Relaxed structures: RuCo5Cu2

In RuCo5Cu2, every Co atom was replaced by Al, Ni or Mo. Each began in the structure of RuCo5Cu2, and the atoms and the lattice relaxed within its symmetry.

RuMo5Cu2 (P-6m2), held on the lattice of RuCo5Cu2, relaxed in PBEsol (Quantum ESPRESSO):
{"group": "P-6m2", "cell": {"a": 2.507, "c": 16.329}, "sites": [["Cu", "2h", "1/3", "2/3", 0.3849], ["Mo", "1e", "2/3", "1/3", 0], ["Mo", "2h", "1/3", "2/3", 0.1328], ["Mo", "2i", "2/3", "1/3", 0.266], ["Ru", "1f", "2/3", "1/3", 0.5]]}
